Relaxed structures: VPtNi

In VPtNi, every Pt atom was replaced by Cu, Ru or Pd. Each began in the structure of VPtNi, and the atoms and the lattice relaxed within its symmetry.

VPtNi (P-6m2), relaxed in r2SCAN (our DFT code):
{"group": "P-6m2", "cell": {"a": 4.123, "c": 2.625}, "sites": [["Ni", "1c", "1/3", "2/3", 0], ["Pt", "1f", "2/3", "1/3", 0.5], ["V", "1a", 0, 0, 0]]}

VPtNi (P-6m2), relaxed in PBEsol (our DFT code):
{"group": "P-6m2", "cell": {"a": 4.103, "c": 2.614}, "sites": [["Ni", "1c", "1/3", "2/3", 0], ["Pt", "1f", "2/3", "1/3", 0.5], ["V", "1a", 0, 0, 0]]}

VPtNi (P-6m2), relaxed in optB86b-vdW (VASP):
{"group": "P-6m2", "cell": {"a": 4.131, "c": 2.632}, "sites": [["Ni", "1c", "1/3", "2/3", 0], ["Pt", "1f", "2/3", "1/3", 0.5], ["V", "1a", 0, 0, 0]]}

VPtNi (P-6m2), relaxed in r2SCAN+rVV10 (our DFT code):
{"group": "P-6m2", "cell": {"a": 4.11, "c": 2.617}, "sites": [["Ni", "1c", "1/3", "2/3", 0], ["Pt", "1f", "2/3", "1/3", 0.5], ["V", "1a", 0, 0, 0]]}

VPtNi (P-6m2), relaxed in HSE06 (our DFT code):
{"group": "P-6m2", "cell": {"a": 4.103, "c": 2.623}, "sites": [["Ni", "1c", "1/3", "2/3", 0], ["Pt", "1f", "2/3", "1/3", 0.5], ["V", "1a", 0, 0, 0]]}

VPtNi (P-6m2), relaxed in HISS (our DFT code):
{"group": "P-6m2", "cell": {"a": 4.099, "c": 2.61}, "sites": [["Ni", "1c", "1/3", "2/3", 0], ["Pt", "1f", "2/3", "1/3", 0.5], ["V", "1a", 0, 0, 0]]}

VPtNi (P-6m2), relaxed in vdW-DF (SIESTA):
{"group": "P-6m2", "cell": {"a": 4.217, "c": 2.681}, "sites": [["Ni", "1c", "1/3", "2/3", 0], ["Pt", "1f", "2/3", "1/3", 0.5], ["V", "1a", 0, 0, 0]]}

VCuNi (P-6m2), unstable to distortion according to a learned potential, relaxed in r2SCAN (our DFT code):
{"group": "P-6m2", "cell": {"a": 4.077, "c": 2.434}, "sites": [["Cu", "1f", "2/3", "1/3", 0.5], ["Ni", "1c", "1/3", "2/3", 0], ["V", "1a", 0, 0, 0]]}

VCuNi (P-6m2), unstable to distortion according to a learned potential, relaxed in PBEsol (our DFT code):
{"group": "P-6m2", "cell": {"a": 4.069, "c": 2.417}, "sites": [["Cu", "1f", "2/3", "1/3", 0.5], ["Ni", "1c", "1/3", "2/3", 0], ["V", "1a", 0, 0, 0]]}

VCuNi (P-6m2), unstable to distortion according to a learned potential, relaxed in optB86b-vdW (VASP):
{"group": "P-6m2", "cell": {"a": 4.102, "c": 2.433}, "sites": [["Cu", "1f", "2/3", "1/3", 0.5], ["Ni", "1c", "1/3", "2/3", 0], ["V", "1a", 0, 0, 0]]}

VCuNi (P-6m2), unstable to distortion according to a learned potential, relaxed in r2SCAN+rVV10 (our DFT code):
{"group": "P-6m2", "cell": {"a": 4.064, "c": 2.426}, "sites": [["Cu", "1f", "2/3", "1/3", 0.5], ["Ni", "1c", "1/3", "2/3", 0], ["V", "1a", 0, 0, 0]]}

VCuNi (P-6m2), unstable to distortion according to a learned potential, relaxed in HSE06 (our DFT code):
{"group": "P-6m2", "cell": {"a": 4.086, "c": 2.42}, "sites": [["Cu", "1f", "2/3", "1/3", 0.5], ["Ni", "1c", "1/3", "2/3", 0], ["V", "1a", 0, 0, 0]]}

VCuNi (P-6m2), unstable to distortion according to a learned potential, relaxed in HISS (our DFT code):
{"group": "P-6m2", "cell": {"a": 4.017, "c": 2.529}, "sites": [["Cu", "1f", "2/3", "1/3", 0.5], ["Ni", "1c", "1/3", "2/3", 0], ["V", "1a", 0, 0, 0]]}

VCuNi (P-6m2), unstable to distortion according to a learned potential, relaxed in vdW-DF (SIESTA):
{"group": "P-6m2", "cell": {"a": 4.193, "c": 2.491}, "sites": [["Cu", "1f", "2/3", "1/3", 0.5], ["Ni", "1c", "1/3", "2/3", 0], ["V", "1a", 0, 0, 0]]}

VRuNi (P-6m2), unstable to distortion according to a learned potential, relaxed in PBEsol (our DFT code):
{"group": "P-6m2", "cell": {"a": 4.122, "c": 2.497}, "sites": [["Ni", "1c", "1/3", "2/3", 0], ["Ru", "1f", "2/3", "1/3", 0.5], ["V", "1a", 0, 0, 0]]}

VRuNi (P-6m2), unstable to distortion according to a learned potential, relaxed in optB86b-vdW (VASP):
{"group": "P-6m2", "cell": {"a": 4.154, "c": 2.501}, "sites": [["Ni", "1c", "1/3", "2/3", 0], ["Ru", "1f", "2/3", "1/3", 0.5], ["V", "1a", 0, 0, 0]]}

VRuNi (P-6m2), unstable to distortion according to a learned potential, relaxed in r2SCAN+rVV10 (our DFT code):
{"group": "P-6m2", "cell": {"a": 4.138, "c": 2.49}, "sites": [["Ni", "1c", "1/3", "2/3", 0], ["Ru", "1f", "2/3", "1/3", 0.5], ["V", "1a", 0, 0, 0]]}

VRuNi (P-6m2), unstable to distortion according to a learned potential, relaxed in HSE06 (our DFT code):
{"group": "P-6m2", "cell": {"a": 4.158, "c": 2.455}, "sites": [["Ni", "1c", "1/3", "2/3", 0], ["Ru", "1f", "2/3", "1/3", 0.5], ["V", "1a", 0, 0, 0]]}

VRuNi (P-6m2), unstable to distortion according to a learned potential, relaxed in HISS (our DFT code):
{"group": "P-6m2", "cell": {"a": 4.15, "c": 2.436}, "sites": [["Ni", "1c", "1/3", "2/3", 0], ["Ru", "1f", "2/3", "1/3", 0.5], ["V", "1a", 0, 0, 0]]}

VRuNi (P-6m2), unstable to distortion according to a learned potential, relaxed in vdW-DF (SIESTA):
{"group": "P-6m2", "cell": {"a": 4.221, "c": 2.574}, "sites": [["Ni", "1c", "1/3", "2/3", 0], ["Ru", "1f", "2/3", "1/3", 0.5], ["V", "1a", 0, 0, 0]]}

VPdNi (P-6m2), unstable to distortion according to a learned potential, relaxed in r2SCAN (our DFT code):
{"group": "P-6m2", "cell": {"a": 4.123, "c": 2.605}, "sites": [["Ni", "1c", "1/3", "2/3", 0], ["Pd", "1f", "2/3", "1/3", 0.5], ["V", "1a", 0, 0, 0]]}

VPdNi (P-6m2), unstable to distortion according to a learned potential, relaxed in PBEsol (our DFT code):
{"group": "P-6m2", "cell": {"a": 4.102, "c": 2.593}, "sites": [["Ni", "1c", "1/3", "2/3", 0], ["Pd", "1f", "2/3", "1/3", 0.5], ["V", "1a", 0, 0, 0]]}

VPdNi (P-6m2), unstable to distortion according to a learned potential, relaxed in optB86b-vdW (VASP):
{"group": "P-6m2", "cell": {"a": 4.13, "c": 2.609}, "sites": [["Ni", "1c", "1/3", "2/3", 0], ["Pd", "1f", "2/3", "1/3", 0.5], ["V", "1a", 0, 0, 0]]}

VPdNi (P-6m2), unstable to distortion according to a learned potential, relaxed in r2SCAN+rVV10 (our DFT code):
{"group": "P-6m2", "cell": {"a": 4.11, "c": 2.596}, "sites": [["Ni", "1c", "1/3", "2/3", 0], ["Pd", "1f", "2/3", "1/3", 0.5], ["V", "1a", 0, 0, 0]]}

VPdNi (P-6m2), unstable to distortion according to a learned potential, relaxed in HSE06 (our DFT code):
{"group": "P-6m2", "cell": {"a": 4.097, "c": 2.618}, "sites": [["Ni", "1c", "1/3", "2/3", 0], ["Pd", "1f", "2/3", "1/3", 0.5], ["V", "1a", 0, 0, 0]]}

VPdNi (P-6m2), unstable to distortion according to a learned potential, relaxed in HISS (our DFT code):
{"group": "P-6m2", "cell": {"a": 4.1, "c": 2.608}, "sites": [["Ni", "1c", "1/3", "2/3", 0], ["Pd", "1f", "2/3", "1/3", 0.5], ["V", "1a", 0, 0, 0]]}

VPdNi (P-6m2), unstable to distortion according to a learned potential, relaxed in vdW-DF (SIESTA):
{"group": "P-6m2", "cell": {"a": 4.22, "c": 2.668}, "sites": [["Ni", "1c", "1/3", "2/3", 0], ["Pd", "1f", "2/3", "1/3", 0.5], ["V", "1a", 0, 0, 0]]}

VCuNi (P-6m2), held on the lattice of VPtNi, spin-polarized, relaxed in r2SCAN (our DFT code):
{"group": "P-6m2", "cell": {"a": 4.123, "c": 2.625}, "sites": [["Cu", "1f", "2/3", "1/3", 0.5], ["Ni", "1c", "1/3", "2/3", 0], ["V", "1a", 0, 0, 0]]}

VCuNi (P-6m2), held on the lattice of VPtNi, spin-polarized, relaxed in PBEsol (our DFT code):
{"group": "P-6m2", "cell": {"a": 4.103, "c": 2.614}, "sites": [["Cu", "1f", "2/3", "1/3", 0.5], ["Ni", "1c", "1/3", "2/3", 0], ["V", "1a", 0, 0, 0]]}

VCuNi (P-6m2), held on the lattice of VPtNi, spin-polarized, relaxed in optB86b-vdW (VASP):
{"group": "P-6m2", "cell": {"a": 4.131, "c": 2.632}, "sites": [["Cu", "1f", "2/3", "1/3", 0.5], ["Ni", "1c", "1/3", "2/3", 0], ["V", "1a", 0, 0, 0]]}

VCuNi (P-6m2), held on the lattice of VPtNi, spin-polarized, relaxed in r2SCAN+rVV10 (our DFT code):
{"group": "P-6m2", "cell": {"a": 4.11, "c": 2.617}, "sites": [["Cu", "1f", "2/3", "1/3", 0.5], ["Ni", "1c", "1/3", "2/3", 0], ["V", "1a", 0, 0, 0]]}

VCuNi (P-6m2), held on the lattice of VPtNi, spin-polarized, relaxed in HSE06 (our DFT code):
{"group": "P-6m2", "cell": {"a": 4.103, "c": 2.623}, "sites": [["Cu", "1f", "2/3", "1/3", 0.5], ["Ni", "1c", "1/3", "2/3", 0], ["V", "1a", 0, 0, 0]]}

VCuNi (P-6m2), held on the lattice of VPtNi, spin-polarized, relaxed in vdW-DF (SIESTA):
{"group": "P-6m2", "cell": {"a": 4.216, "c": 2.682}, "sites": [["Cu", "1f", "2/3", "1/3", 0.5], ["Ni", "1c", "1/3", "2/3", 0], ["V", "1a", 0, 0, 0]]}
